Crystal record: Zn2Sn2GeO8 (C2/m)

The starting structure is that of Ga4GeO8 (C2/m), with Ga replaced by equal parts of Zn and Sn in one ordered arrangement.

Method
Structure relaxed by PBEsol in the program GPAW. Relaxed separately: the machine-learned potential MACE-MPA-0.

Computing times, on virtual CPUs of a shared server
Method | k-points | One run
PBEsol (GPAW) | 9×9×9 | 31 min on 8 CPUs
MACE-MPA-0 | n/a | under 1 s on 1 CPU
One run is the wall time to compute the 13-atom cell from scratch, at fixed geometry with those k-points, plus any analysis of its bands, orbitals and charges, which differs between methods.

Properties
Property | Method and value
Band gap (eV) | PBEsol gives 1.66
Formation energy (eV/atom) | PBEsol gives −1.564, MACE-MPA-0 gives −1.641
Volume per atom (Å³) | PBEsol gives 13.01, MACE-MPA-0 gives 13.60
Bulk modulus (GPa) | MACE-MPA-0 gives 56
Harmonic-mean electron mass (m_e) | PBEsol gives 0.277

In PBEsol the gap is indirect; the valence edge is mainly O p. The force field rigid-ion Morse has no result, as it relaxes the parent to another structure.

Stability
At 0 K, MACE-MPA-0 finds no imaginary vibration in a supercell of 26 atoms.

Structure
The crystal is monoclinic (C2/m). Its primitive cell in extended XYZ format, in Å:
13
Lattice="0 -3.1188 0 -5.527 1.5594 -0.4877 -1.1099 1.5594 -9.9105" pbc="T T T"
O -3.113 -1.559 -3.249
O -3.524 1.559 -7.149
O -4.31 0 -0.781
O -2.327 0 -9.617
O -5.166 0 -4.756
O -0.926 -1.559 -8.018
O -5.711 1.559 -2.38
O -1.471 0 -5.643
Zn -1.662 -1.559 -4.445
Zn -4.975 1.559 -5.953
Ge 0 0 0
Sn -4.387 0 -2.854
Sn -2.25 0 -7.544

Zn has 4 O at 1.88 to 2.03 Å; Sn has 6 O at 2.05 to 2.10 Å; Ge has 6 O at 1.90 to 2.00 Å.